Relaxed structures: PtAgO2

Films of PtAgO2 were cut with (010) or (110) faces. Each has the bulk's composition, and bare surfaces. Indices refer to the conventional cell of the ordered crystal (C2/m). The in-plane lattice was held at the bulk's, and all atoms relaxed.

PtAgO2 (C2/m), relaxed in r2SCAN+rVV10:
{"group": "C2/m", "cell": {"a": 10.573, "b": 3.067, "c": 6.429, "beta": 95.18}, "sites": [["Ag", "4i", 0.139, 0, 0.4497], ["O", "4i", 0.0679, 0, 0.7517], ["O", "4i", 0.1841, 0, 0.1304], ["Pt", "4i", 0.1156, 0.5, 0.9444]]}

The (010) surface of PtAgO2 (C2/m), 7.7 Å film, relaxed in r2SCAN:
40
Lattice="6.4516 0.001 0 -0.8987 10.5885 0 0 0 19.1428" pbc="T T F"
Pt 5.516 1.174 6.527
Pt -0.694 9.513 6.505
O 5.382 3.172 6.606
O 0.146 7.374 6.633
O 1.418 4.455 6.689
O 4.106 5.994 6.656
Ag 2.088 6.645 6.715
Ag 3.415 3.86 6.77
O 0.658 9.915 7.925
Pt 0.09 4.037 8.041
Pt 5.457 6.467 7.957
O 4.741 8.605 8.018
Ag 2.652 9.083 7.964
O 4.773 0.681 8.239
Ag 2.766 1.464 8.211
O 0.796 2.073 8.281
Ag 2.274 6.745 9.524
O 0.169 7.212 9.5
Pt -0.498 9.33 9.494
Pt 6.052 1.26 9.648
O 5.385 3.378 9.643
Ag 3.279 3.845 9.618
O 1.235 4.627 9.586
O 4.319 5.963 9.557
O 4.757 8.517 10.862
Ag 2.788 9.126 10.932
O 0.781 9.909 10.904
O 0.812 1.985 11.124
Pt 5.464 6.553 11.102
O 4.896 0.675 11.217
Ag 2.901 1.507 11.179
Pt 0.096 4.123 11.185
Ag 3.466 3.945 12.428
Ag 2.139 6.73 12.373
O 5.408 3.216 12.51
O 1.447 4.596 12.487
O 4.136 6.135 12.454
O 0.172 7.418 12.537
Pt 6.248 1.077 12.638
Pt 0.038 9.416 12.616

The (010) surface of PtAgO2 (C2/m), 7.7 Å film, relaxed in PBEsol:
40
Lattice="6.3915 0.0005 0 -0.8912 10.554 0 0 0 19.1428" pbc="T T F"
Pt 5.398 1.176 6.544
Pt -0.735 9.504 6.525
O 5.324 3.175 6.592
O 0.093 7.394 6.635
O 1.409 4.49 6.685
O 4.012 5.99 6.693
Ag 3.375 3.852 6.783
Ag 2.025 6.677 6.758
O 0.665 9.881 7.948
Pt 0.084 4.037 8.024
Pt 5.379 6.465 7.975
Ag 2.624 9.059 8.024
O 4.678 8.562 8.066
Ag 2.719 1.469 8.2
O 0.76 2.047 8.233
O 4.69 0.651 8.265
Ag 2.247 6.728 9.542
O 0.158 7.189 9.516
Pt -0.483 9.302 9.505
Pt 5.984 1.253 9.638
O 5.343 3.366 9.627
Ag 3.254 3.827 9.601
O 1.23 4.62 9.567
O 4.271 5.935 9.576
O 4.741 8.508 10.91
Ag 2.782 9.086 10.942
O 0.811 9.904 10.877
Ag 2.877 1.496 11.119
O 0.823 1.993 11.077
Pt 5.417 6.518 11.119
O 4.836 0.674 11.194
Pt 0.122 4.09 11.168
Ag 3.476 3.878 12.385
O 1.49 4.565 12.45
Ag 2.126 6.703 12.359
O 5.408 3.161 12.508
O 4.092 6.065 12.457
Pt 6.236 1.051 12.618
O 0.177 7.38 12.551
Pt 0.103 9.379 12.599

The (010) surface of PtAgO2 (C2/m), 7.7 Å film, relaxed in r2SCAN+rVV10:
40
Lattice="6.4314 -0.0177 0 -0.9265 10.5328 0 0 0 19.1428" pbc="T T F"
Pt 5.471 1.146 6.533
Pt -0.727 9.463 6.512
O 5.341 3.142 6.61
O 0.116 7.345 6.632
O 1.391 4.439 6.687
O 4.063 5.956 6.666
Ag 2.053 6.616 6.733
Ag 3.38 3.828 6.779
O 0.633 9.865 7.93
Pt 0.068 4.021 8.04
Pt 5.419 6.418 7.967
O 4.696 8.534 8.035
Ag 2.618 9.028 7.984
O 4.741 0.647 8.249
Ag 2.745 1.446 8.21
O 0.781 2.06 8.273
Ag 2.255 6.707 9.532
O 0.157 7.178 9.504
Pt -0.519 9.284 9.497
Pt 6.025 1.232 9.645
O 5.348 3.338 9.639
Ag 3.25 3.809 9.611
O 1.219 4.607 9.578
O 4.287 5.909 9.565
O 4.724 8.456 10.87
Ag 2.761 9.07 10.933
O 0.764 9.868 10.893
O 0.809 1.981 11.108
Pt 5.438 6.495 11.103
O 4.873 0.65 11.213
Ag 2.888 1.488 11.159
Pt 0.087 4.097 11.176
Ag 3.452 3.9 12.41
Ag 2.126 6.688 12.364
O 5.389 3.17 12.51
O 1.442 4.559 12.477
O 4.114 6.076 12.456
O 0.165 7.374 12.533
Pt 6.233 1.052 12.631
Pt 0.035 9.369 12.61

The (110) surface of PtAgO2 (C2/m), 8.8 Å film, relaxed in r2SCAN:
24
Lattice="6.4516 0.001 0 -0.4494 5.514 0 0 0 21.4461" pbc="T T F"
O 4.532 0.795 6.733
Ag 2.475 1.124 6.945
O 0.578 2.195 6.937
Pt 0.383 4.173 7.445
Pt 5.899 0.891 8.035
O 5.211 2.615 8.934
Ag 3.231 3.255 8.936
O 1.19 3.97 9.174
O 4.374 5.31 9.381
Ag 2.792 0.558 9.685
O 0.672 1.05 9.747
Pt -0.016 3.029 10.438
Pt 5.569 5.418 11.008
O 5.33 1.884 11.699
Ag 3.21 2.376 11.761
O 1.179 3.138 12.065
O 4.363 4.477 12.272
O 0.791 0.318 12.512
Ag 2.322 5.193 12.51
Pt 0.104 2.043 13.411
Pt 5.17 4.274 14.001
O 5.425 0.738 14.51
Ag 3.528 1.81 14.501
O 1.47 2.139 14.713

The (110) surface of PtAgO2 (C2/m), 8.8 Å film, relaxed in PBEsol:
24
Lattice="6.3915 0.0005 0 -0.4456 5.496 0 0 0 21.4461" pbc="T T F"
O 4.555 0.779 6.726
Ag 2.535 1.059 6.99
O 0.688 2.148 6.983
Pt 0.416 4.154 7.468
Pt 5.914 0.873 8.036
O 5.205 2.664 8.886
Ag 3.228 3.219 8.972
O 1.227 3.957 9.212
O 4.349 5.303 9.365
Ag 2.784 0.555 9.699
O 0.68 1.041 9.763
Pt -0.005 3.024 10.439
Pt 5.506 5.395 11.008
O 5.267 1.882 11.683
Ag 3.163 2.369 11.747
O 1.152 3.116 12.081
O 4.274 4.462 12.234
Ag 2.273 5.2 12.474
O 0.741 0.259 12.56
Pt 0.033 2.051 13.41
Pt 5.084 4.266 13.978
O 5.258 0.775 14.463
Ag 3.411 1.864 14.456
O 1.392 2.144 14.72

The (110) surface of PtAgO2 (C2/m), 8.8 Å film, relaxed in r2SCAN+rVV10:
24
Lattice="6.4314 -0.0169 0 -0.4633 5.4848 0 0 0 21.4461" pbc="T T F"
O 4.518 0.752 6.746
Ag 2.472 1.093 6.974
O 0.588 2.17 6.952
Pt 0.376 4.153 7.449
Pt 5.888 0.859 8.044
O 5.188 2.587 8.928
Ag 3.211 3.217 8.935
O 1.185 3.951 9.178
O 4.344 5.258 9.388
Ag 2.787 0.54 9.703
O 0.675 1.046 9.753
Pt -0.024 3.016 10.435
Pt 5.537 5.369 11.011
O 5.3 1.855 11.693
Ag 3.189 2.36 11.743
O 1.168 3.128 12.058
O 4.327 4.435 12.268
O 0.788 0.314 12.518
Ag 2.301 5.168 12.511
Pt 0.088 2.042 13.402
Pt 5.137 4.232 13.997
O 5.387 0.731 14.494
Ag 3.504 1.808 14.472
O 1.458 2.149 14.7
